Relaxed structures: GeC

The amount of N in strained GeC was varied, by putting it in place of one C atom (site 2 of 2) in cells of 32 and 8 atoms. In each cell the atoms and the lattice normal to the strained plane relaxed.

GeC (P63mc), under -2% of biaxial strain in the (0001) plane, relaxed in PBEsol (VASP):
{"group": "P6_3mc", "cell": {"a": 3.157, "c": 10.615}, "sites": [["C", "2a", 0, 0, 0.0013], ["C", "2b", "1/3", "2/3", 0.2507], ["Ge", "2a", 0, 0, 0.1868], ["Ge", "2b", "1/3", "2/3", 0.4371]]}

N substituting for C (site 2 of 2) in GeC (P63mc), under -2% of biaxial strain in the (0001) plane, 6.25% N, relaxed in PBEsol (VASP):
{"group": "P3m1", "cell": {"a": 6.314, "c": 10.63}, "sites": [["C", "1a", 0, 0, 0.0009], ["C", "1b", "1/3", "2/3", 0.7507], ["C", "1c", "2/3", "1/3", 0.2513], ["C", "3d", 0.1665, 0.333, 0.2513], ["C", "3d", 0.3332, 0.1666, 0.7504], ["C", "3d", 0.5, 0, 0.0012], ["C", "3d", 0.5004, 0.0007, 0.5019], ["Ge", "1a", 0, 0, 0.1863], ["Ge", "1a", 0, 0, 0.6897], ["Ge", "1b", "1/3", "2/3", 0.937], ["Ge", "1c", "2/3", "1/3", 0.4373], ["Ge", "3d", 0.1706, 0.3411, 0.4354], ["Ge", "3d", 0.3333, 0.1667, 0.9371], ["Ge", "3d", 0.5001, 0.0002, 0.1868], ["Ge", "3d", 0.5001, 0.0002, 0.687], ["N", "1a", 0, 0, 0.5021]]}

N substituting for C (site 2 of 2) in GeC (P63mc), under -2% of biaxial strain in the (0001) plane, 25% N, relaxed in PBEsol (VASP):
8
Lattice="1.5785 -2.7341 0 1.5785 2.7341 0 0 0 10.684" pbc="T T T"
C 0 0 0.008
Ge 0 0 1.987
C 1.579 0.911 2.686
Ge 1.579 0.911 4.632
N 0 0 5.375
Ge 0 0 7.367
C 1.579 -0.911 8.015
Ge 1.579 -0.911 10.015
